Relaxed structures: InAl2As2Sb

A uniaxial stress strained InAl2As2Sb along [010]. Positive strain is tensile. Indices refer to the conventional cell of the ordered crystal (Imm2). The atoms and the rest of the lattice relaxed, so that the only stress is the imposed one.

InAl2As2Sb (Imm2), -0.8% uniaxial strain along [010], relaxed in PBEsol (GPAW):
{"group": "Imm2", "cell": {"a": 4.202, "b": 12.574, "c": 5.963}, "sites": [["Al", "4d", 0, 0.1776, 0.9883], ["As", "4d", 0, 0.3236, 0.2622], ["In", "2b", 0, 0.5, 0.0239], ["Sb", "2a", 0, 0, 0.2251]]}

InAl2As2Sb (Imm2), +0.8% uniaxial strain along [010], relaxed in PBEsol (GPAW):
{"group": "Imm2", "cell": {"a": 4.201, "b": 12.777, "c": 5.914}, "sites": [["Al", "4d", 0, 0.1773, 0.9896], ["As", "4d", 0, 0.324, 0.2611], ["In", "2b", 0, 0.5, 0.0253], ["Sb", "2a", 0, 0, 0.2234]]}

InAl2As2Sb (Imm2), +1.6% uniaxial strain along [010], relaxed in PBEsol (GPAW):
{"group": "Imm2", "cell": {"a": 4.2, "b": 12.878, "c": 5.889}, "sites": [["Al", "4d", 0, 0.1773, 0.9903], ["As", "4d", 0, 0.3242, 0.2605], ["In", "2b", 0, 0.5, 0.0259], ["Sb", "2a", 0, 0, 0.2226]]}

InAl2As2Sb (Imm2), +1.6% uniaxial strain along [010], other dimensions held, relaxed in PBEsol (GPAW):
{"group": "Imm2", "cell": {"a": 4.202, "b": 12.878, "c": 5.939}, "sites": [["Al", "4d", 0, 0.1772, 0.9903], ["As", "4d", 0, 0.3241, 0.2604], ["In", "2b", 0, 0.5, 0.0256], ["Sb", "2a", 0, 0, 0.2231]]}
